Relaxed structures: Pd2Co3Pt2Ni

Biaxial strain was applied to Pd2Co3Pt2Ni in the (100) plane. Positive strain is tensile. The atoms and the rest of the lattice relaxed, so that the only stress is the imposed one.

Pd2Co3Pt2Ni (I-4m2), spin-polarized, relaxed in r2SCAN:
{"group": "I-4m2", "cell": {"a": 3.807, "c": 14.608}, "sites": [["Co", "2c", 0, 0.5, 0.25], ["Co", "4f", 0, 0.5, 0.5], ["Ni", "2d", 0, 0.5, 0.75], ["Pd", "4e", 0, 0, 0.3742], ["Pt", "4e", 0, 0, 0.1251]]}

Pd2Co3Pt2Ni (I-4m2), -1.5% biaxial strain in the (100) plane, spin-polarized, relaxed in r2SCAN:
{"group": "Imm2", "cell": {"a": 3.754, "b": 3.891, "c": 14.365}, "sites": [["Co", "2a", 0, 0, 0.5004], ["Co", "2a", 0, 0, 0.7498], ["Co", "2a", 0, 0, 0.9996], ["Ni", "2a", 0, 0, 0.2503], ["Pd", "2b", 0, 0.5, 0.3732], ["Pd", "2b", 0, 0.5, 0.6265], ["Pt", "2b", 0, 0.5, 0.1259], ["Pt", "2b", 0, 0.5, 0.8743]]}

Pd2Co3Pt2Ni (I-4m2), -1.5% biaxial strain in the (100) plane, spin-polarized, relaxed in PBEsol:
{"group": "Imm2", "cell": {"a": 3.698, "b": 3.818, "c": 14.298}, "sites": [["Co", "2a", 0, 0, 0.0012], ["Co", "2a", 0, 0, 0.4989], ["Co", "2a", 0, 0, 0.75], ["Ni", "2a", 0, 0, 0.2499], ["Pd", "2b", 0, 0.5, 0.3757], ["Pd", "2b", 0, 0.5, 0.6244], ["Pt", "2b", 0, 0.5, 0.1254], ["Pt", "2b", 0, 0.5, 0.8746]]}

Pd2Co3Pt2Ni (I-4m2), -0.75% biaxial strain in the (100) plane, spin-polarized, relaxed in PBEsol:
{"group": "Imm2", "cell": {"a": 3.726, "b": 3.786, "c": 14.407}, "sites": [["Co", "2a", 0, 0, 0.0012], ["Co", "2a", 0, 0, 0.4988], ["Co", "2a", 0, 0, 0.75], ["Ni", "2a", 0, 0, 0.2499], ["Pd", "2b", 0, 0.5, 0.3757], ["Pd", "2b", 0, 0.5, 0.6243], ["Pt", "2b", 0, 0.5, 0.1254], ["Pt", "2b", 0, 0.5, 0.8746]]}

Pd2Co3Pt2Ni (I-4m2), +0.75% biaxial strain in the (100) plane, spin-polarized, relaxed in r2SCAN:
{"group": "Imm2", "cell": {"a": 3.748, "b": 3.839, "c": 14.693}, "sites": [["Co", "2b", 0, 0.5, 0.0011], ["Co", "2b", 0, 0.5, 0.4992], ["Co", "2b", 0, 0.5, 0.7492], ["Ni", "2b", 0, 0.5, 0.2506], ["Pd", "2a", 0, 0, 0.3745], ["Pd", "2a", 0, 0, 0.6254], ["Pt", "2a", 0, 0, 0.1249], ["Pt", "2a", 0, 0, 0.875]]}

Pd2Co3Pt2Ni (I-4m2), +0.75% biaxial strain in the (100) plane, spin-polarized, relaxed in PBEsol:
{"group": "Imm2", "cell": {"a": 3.723, "b": 3.783, "c": 14.625}, "sites": [["Co", "2b", 0, 0.5, 0.0014], ["Co", "2b", 0, 0.5, 0.4987], ["Co", "2b", 0, 0.5, 0.75], ["Ni", "2b", 0, 0.5, 0.2499], ["Pd", "2a", 0, 0, 0.3758], ["Pd", "2a", 0, 0, 0.6243], ["Pt", "2a", 0, 0, 0.1254], ["Pt", "2a", 0, 0, 0.8745]]}

Pd2Co3Pt2Ni (I-4m2), +1.5% biaxial strain in the (100) plane, spin-polarized, relaxed in r2SCAN:
{"group": "Imm2", "cell": {"a": 3.715, "b": 3.868, "c": 14.802}, "sites": [["Co", "2a", 0, 0, 0.0009], ["Co", "2a", 0, 0, 0.4994], ["Co", "2a", 0, 0, 0.7492], ["Ni", "2a", 0, 0, 0.2507], ["Pd", "2b", 0, 0.5, 0.3745], ["Pd", "2b", 0, 0.5, 0.6253], ["Pt", "2b", 0, 0.5, 0.125], ["Pt", "2b", 0, 0.5, 0.875]]}

Pd2Co3Pt2Ni (I-4m2), +1.5% biaxial strain in the (100) plane, spin-polarized, relaxed in PBEsol:
{"group": "Imm2", "cell": {"a": 3.692, "b": 3.811, "c": 14.734}, "sites": [["Co", "2b", 0, 0.5, 0.0015], ["Co", "2b", 0, 0.5, 0.4986], ["Co", "2b", 0, 0.5, 0.75], ["Ni", "2b", 0, 0.5, 0.2499], ["Pd", "2a", 0, 0, 0.3759], ["Pd", "2a", 0, 0, 0.6243], ["Pt", "2a", 0, 0, 0.1254], ["Pt", "2a", 0, 0, 0.8745]]}

Pd2Co3Pt2Ni (I-4m2), +1.5% biaxial strain in the (100) plane, other dimensions held, spin-polarized, relaxed in r2SCAN:
{"group": "Imm2", "cell": {"a": 3.811, "b": 3.868, "c": 14.802}, "sites": [["Co", "2b", 0, 0.5, 0.5002], ["Co", "2b", 0, 0.5, 0.7498], ["Co", "2b", 0, 0.5, 0.9999], ["Ni", "2b", 0, 0.5, 0.2501], ["Pd", "2a", 0, 0, 0.3745], ["Pd", "2a", 0, 0, 0.6266], ["Pt", "2a", 0, 0, 0.1245], ["Pt", "2a", 0, 0, 0.8744]]}

Pd2Co3Pt2Ni (I-4m2), +1.5% biaxial strain in the (100) plane, other dimensions held, spin-polarized, relaxed in PBEsol:
{"group": "Imm2", "cell": {"a": 3.755, "b": 3.811, "c": 14.734}, "sites": [["Co", "2a", 0, 0, 0.0015], ["Co", "2a", 0, 0, 0.4986], ["Co", "2a", 0, 0, 0.75], ["Ni", "2a", 0, 0, 0.25], ["Pd", "2b", 0, 0.5, 0.3758], ["Pd", "2b", 0, 0.5, 0.6242], ["Pt", "2b", 0, 0.5, 0.1254], ["Pt", "2b", 0, 0.5, 0.8746]]}
